Relaxed structures: HgGeF6

In HgGeF6, every Ge atom was replaced by Si, Sn or Pb. Each began in the structure of HgGeF6, and the atoms and the lattice relaxed within its symmetry.

HgGeF6 (P4/mmm), unstable to distortion according to a learned potential, relaxed in r2SCAN+D3(BJ) (VASP):
{"group": "P4/mmm", "cell": {"a": 4.097, "c": 8.79}, "sites": [["F", "2e", 0, 0.5, 0.5], ["F", "2f", 0, 0.5, 0], ["F", "2g", 0, 0, 0.3039], ["Ge", "1b", 0, 0, 0.5], ["Hg", "1a", 0, 0, 0]]}

HgGeF6 (P4/mmm), unstable to distortion according to a learned potential, relaxed in PBE+D3(BJ) (Quantum ESPRESSO):
{"group": "P4/mmm", "cell": {"a": 4.132, "c": 9.003}, "sites": [["F", "2e", 0, 0.5, 0.5], ["F", "2f", 0, 0.5, 0], ["F", "2g", 0, 0, 0.3061], ["Ge", "1b", 0, 0, 0.5], ["Hg", "1a", 0, 0, 0]]}

HgGeF6 (P4/mmm), unstable to distortion according to a learned potential, relaxed in LDA (CP2K):
{"group": "P4/mmm", "cell": {"a": 4.059, "c": 8.613}, "sites": [["F", "2e", 0, 0.5, 0.5], ["F", "2f", 0, 0.5, 0], ["F", "2g", 0, 0, 0.3017], ["Ge", "1b", 0, 0, 0.5], ["Hg", "1a", 0, 0, 0]]}

HgSiF6 (P4/mmm), unstable to distortion according to a learned potential, relaxed in PBE+D3(BJ) (Quantum ESPRESSO):
{"group": "P4/mmm", "cell": {"a": 4.084, "c": 9.084}, "sites": [["F", "2e", 0, 0.5, 0.5], ["F", "2f", 0, 0.5, 0], ["F", "2g", 0, 0, 0.3251], ["Hg", "1a", 0, 0, 0], ["Si", "1b", 0, 0, 0.5]]}

HgSiF6 (P4/mmm), unstable to distortion according to a learned potential, relaxed in LDA (CP2K):
{"group": "P4/mmm", "cell": {"a": 4.017, "c": 8.619}, "sites": [["F", "2e", 0, 0.5, 0.5], ["F", "2f", 0, 0.5, 0], ["F", "2g", 0, 0, 0.3178], ["Hg", "1a", 0, 0, 0], ["Si", "1b", 0, 0, 0.5]]}

HgSnF6 (P4/mmm), unstable to distortion according to a learned potential, relaxed in PBE+D3(BJ) (Quantum ESPRESSO):
{"group": "P4/mmm", "cell": {"a": 4.254, "c": 9.232}, "sites": [["F", "2e", 0, 0.5, 0.5], ["F", "2f", 0, 0.5, 0], ["F", "2g", 0, 0, 0.2911], ["Hg", "1a", 0, 0, 0], ["Sn", "1b", 0, 0, 0.5]]}

HgSnF6 (P4/mmm), unstable to distortion according to a learned potential, relaxed in LDA (CP2K):
{"group": "P4/mmm", "cell": {"a": 4.179, "c": 8.845}, "sites": [["F", "2e", 0, 0.5, 0.5], ["F", "2f", 0, 0.5, 0], ["F", "2g", 0, 0, 0.2856], ["Hg", "1a", 0, 0, 0], ["Sn", "1b", 0, 0, 0.5]]}

HgPbF6 (P4/mmm), unstable to distortion according to a learned potential, relaxed in LDA (CP2K):
{"group": "P4/mmm", "cell": {"a": 4.246, "c": 8.739}, "sites": [["F", "2e", 0, 0.5, 0.5], ["F", "2f", 0, 0.5, 0], ["F", "2g", 0, 0, 0.2685], ["Hg", "1a", 0, 0, 0], ["Pb", "1b", 0, 0, 0.5]]}

HgPbF6 (P4/mmm), held on the lattice of HgGeF6, relaxed in r2SCAN+D3(BJ) (VASP):
{"group": "P4/mmm", "cell": {"a": 4.097, "c": 8.79}, "sites": [["F", "2e", 0, 0.5, 0.5], ["F", "2f", 0, 0.5, 0], ["F", "2g", 0, 0, 0.267], ["Hg", "1a", 0, 0, 0], ["Pb", "1b", 0, 0, 0.5]]}

HgPbF6 (P4/mmm), held on the lattice of HgGeF6, relaxed in PBE+D3(BJ) (Quantum ESPRESSO):
{"group": "P4/mmm", "cell": {"a": 4.132, "c": 9.002}, "sites": [["F", "2e", 0, 0.5, 0.5], ["F", "2f", 0, 0.5, 0], ["F", "2g", 0, 0, 0.2695], ["Hg", "1a", 0, 0, 0], ["Pb", "1b", 0, 0, 0.5]]}

HgPbF6 (P4/mmm), held on the lattice of HgGeF6, relaxed in LDA (CP2K):
{"group": "P4/mmm", "cell": {"a": 4.059, "c": 8.613}, "sites": [["F", "2e", 0, 0.5, 0.5], ["F", "2f", 0, 0.5, 0], ["F", "2g", 0, 0, 0.2664], ["Hg", "1a", 0, 0, 0], ["Pb", "1b", 0, 0, 0.5]]}
